Relaxed structures: Cu2ZnGeSTe3

Hydrostatic pressure was applied to Cu2ZnGeSTe3. The atoms and the lattice relaxed at each pressure.

Cu2ZnGeSTe3 (Amm2), relaxed in SOGGA11 (VASP) (doubtful: it relaxed to a cell whose proportions differ from the given one's by over 8%):
{"group": "Amm2", "cell": {"a": 8.716, "b": 8.184, "c": 11.081}, "sites": [["Cu", "4d", 0, 0.2202, 0.4988], ["Cu", "4e", 0.5, 0.2251, 0.9921], ["Ge", "4c", 0.2346, 0, 0.7363], ["S", "2a", 0, 0, 0.6269], ["S", "2b", 0.5, 0, 0.111], ["Te", "2a", 0, 0, 0.1051], ["Te", "2b", 0.5, 0, 0.609], ["Te", "8f", 0.2489, 0.2398, 0.3749], ["Zn", "4c", 0.2691, 0, 0.2121]]}

Cu2ZnGeSTe3 (Amm2), relaxed in WC (SIESTA):
{"group": "Amm2", "cell": {"a": 8.396, "b": 8.313, "c": 11.541}, "sites": [["Cu", "4d", 0, 0.2193, 0.0025], ["Cu", "4e", 0.5, 0.2262, 0.4975], ["Ge", "4c", 0.2665, 0, 0.2608], ["S", "2a", 0, 0, 0.8907], ["S", "2b", 0.5, 0, 0.3902], ["Te", "2a", 0, 0, 0.4016], ["Te", "2b", 0.5, 0, 0.8938], ["Te", "8f", 0.25, 0.2386, 0.6272], ["Zn", "4c", 0.2292, 0, 0.7815]]}

Cu2ZnGeSTe3 (Amm2), at 1.5 GPa, relaxed in r2SCAN (VASP):
{"group": "Amm2", "cell": {"a": 8.306, "b": 8.195, "c": 11.446}, "sites": [["Cu", "4d", 0, 0.2274, 0.5006], ["Cu", "4e", 0.5, 0.2235, 0.9971], ["Ge", "4c", 0.2322, 0, 0.7402], ["S", "2a", 0, 0, 0.6131], ["S", "2b", 0.5, 0, 0.1097], ["Te", "2a", 0, 0, 0.1066], ["Te", "2b", 0.5, 0, 0.6024], ["Te", "8f", 0.2502, 0.2403, 0.3716], ["Zn", "4c", 0.2695, 0, 0.2181]]}

Cu2ZnGeSTe3 (Amm2), at 1.5 GPa, relaxed in PBEsol (VASP):
{"group": "Amm2", "cell": {"a": 8.246, "b": 8.152, "c": 11.351}, "sites": [["Cu", "4d", 0, 0.2275, 0.5009], ["Cu", "4e", 0.5, 0.2221, 0.997], ["Ge", "4c", 0.2322, 0, 0.7394], ["S", "2a", 0, 0, 0.6105], ["S", "2b", 0.5, 0, 0.1094], ["Te", "2a", 0, 0, 0.1061], ["Te", "2b", 0.5, 0, 0.5992], ["Te", "8f", 0.2501, 0.2386, 0.373], ["Zn", "4c", 0.2698, 0, 0.2191]]}

Cu2ZnGeSTe3 (Amm2), at 1.5 GPa, relaxed in SOGGA11 (VASP) (doubtful: it relaxed to a cell whose proportions differ from the given one's by over 8%):
{"group": "Amm2", "cell": {"a": 8.758, "b": 8.118, "c": 10.817}, "sites": [["Cu", "4d", 0, 0.2193, 0.4977], ["Cu", "4e", 0.5, 0.2257, 0.9909], ["Ge", "4c", 0.2346, 0, 0.7352], ["S", "2a", 0, 0, 0.6294], ["S", "2b", 0.5, 0, 0.1115], ["Te", "2a", 0, 0, 0.1057], ["Te", "2b", 0.5, 0, 0.611], ["Te", "8f", 0.2487, 0.2391, 0.3762], ["Zn", "4c", 0.269, 0, 0.2101]]}

Cu2ZnGeSTe3 (Amm2), at 1.5 GPa, relaxed in WC (SIESTA):
{"group": "Amm2", "cell": {"a": 8.341, "b": 8.251, "c": 11.419}, "sites": [["Cu", "4d", 0, 0.2258, 0.5023], ["Cu", "4e", 0.5, 0.2199, 0.9973], ["Ge", "4c", 0.2327, 0, 0.7395], ["S", "2a", 0, 0, 0.6104], ["S", "2b", 0.5, 0, 0.1092], ["Te", "2a", 0, 0, 0.1055], ["Te", "2b", 0.5, 0, 0.5992], ["Te", "8f", 0.2498, 0.238, 0.3729], ["Zn", "4c", 0.2706, 0, 0.218]]}

Cu2ZnGeSTe3 (Amm2), at 3 GPa, relaxed in r2SCAN (VASP):
{"group": "Amm2", "cell": {"a": 8.25, "b": 8.136, "c": 11.351}, "sites": [["Cu", "4d", 0, 0.2271, 0.5003], ["Cu", "4e", 0.5, 0.2237, 0.9972], ["Ge", "4c", 0.2322, 0, 0.7402], ["S", "2a", 0, 0, 0.6133], ["S", "2b", 0.5, 0, 0.1097], ["Te", "2a", 0, 0, 0.1064], ["Te", "2b", 0.5, 0, 0.6024], ["Te", "8f", 0.2502, 0.2399, 0.3717], ["Zn", "4c", 0.2695, 0, 0.2182]]}

Cu2ZnGeSTe3 (Amm2), at 3 GPa, relaxed in PBEsol (VASP):
{"group": "Amm2", "cell": {"a": 8.197, "b": 8.096, "c": 11.255}, "sites": [["Cu", "4d", 0, 0.227, 0.501], ["Cu", "4e", 0.5, 0.2225, 0.9968], ["Ge", "4c", 0.2322, 0, 0.7398], ["S", "2a", 0, 0, 0.6113], ["S", "2b", 0.5, 0, 0.109], ["Te", "2a", 0, 0, 0.1058], ["Te", "2b", 0.5, 0, 0.5998], ["Te", "8f", 0.25, 0.2378, 0.373], ["Zn", "4c", 0.2698, 0, 0.2185]]}

Cu2ZnGeSTe3 (Amm2), at 3 GPa, relaxed in WC (SIESTA):
{"group": "Amm2", "cell": {"a": 8.29, "b": 8.193, "c": 11.32}, "sites": [["Cu", "4d", 0, 0.2246, 0.5027], ["Cu", "4e", 0.5, 0.2208, 0.9969], ["Ge", "4c", 0.2331, 0, 0.7406], ["S", "2a", 0, 0, 0.6122], ["S", "2b", 0.5, 0, 0.1081], ["Te", "2a", 0, 0, 0.105], ["Te", "2b", 0.5, 0, 0.5997], ["Te", "8f", 0.2495, 0.2367, 0.3728], ["Zn", "4c", 0.271, 0, 0.2168]]}

Cu2ZnGeSTe3 (Amm2), at 6 GPa, relaxed in r2SCAN (VASP):
{"group": "Amm2", "cell": {"a": 8.154, "b": 8.034, "c": 11.192}, "sites": [["Cu", "4d", 0, 0.2264, 0.5003], ["Cu", "4e", 0.5, 0.2241, 0.9967], ["Ge", "4c", 0.2318, 0, 0.7405], ["S", "2a", 0, 0, 0.6139], ["S", "2b", 0.5, 0, 0.1094], ["Te", "2a", 0, 0, 0.106], ["Te", "2b", 0.5, 0, 0.603], ["Te", "8f", 0.2501, 0.2389, 0.3717], ["Zn", "4c", 0.2694, 0, 0.2178]]}

Cu2ZnGeSTe3 (Amm2), at 6 GPa, relaxed in PBEsol (VASP):
{"group": "Amm2", "cell": {"a": 8.121, "b": 8.001, "c": 11.075}, "sites": [["Cu", "4d", 0, 0.224, 0.0038], ["Cu", "4e", 0.5, 0.2257, 0.4989], ["Ge", "4c", 0.2681, 0, 0.2589], ["S", "2a", 0, 0, 0.8923], ["S", "2b", 0.5, 0, 0.3866], ["Te", "2a", 0, 0, 0.3984], ["Te", "2b", 0.5, 0, 0.8953], ["Te", "8f", 0.2503, 0.2359, 0.627], ["Zn", "4c", 0.23, 0, 0.7832]]}

Cu2ZnGeSTe3 (Amm2), at 6 GPa, relaxed in WC (SIESTA):
{"group": "Amm2", "cell": {"a": 8.252, "b": 8.096, "c": 11.065}, "sites": [["Cu", "4d", 0, 0.2231, 0.5026], ["Cu", "4e", 0.5, 0.2237, 0.9955], ["Ge", "4c", 0.2325, 0, 0.7421], ["S", "2a", 0, 0, 0.6153], ["S", "2b", 0.5, 0, 0.1056], ["Te", "2a", 0, 0, 0.104], ["Te", "2b", 0.5, 0, 0.6034], ["Te", "8f", 0.249, 0.2343, 0.3733], ["Zn", "4c", 0.2715, 0, 0.214]]}
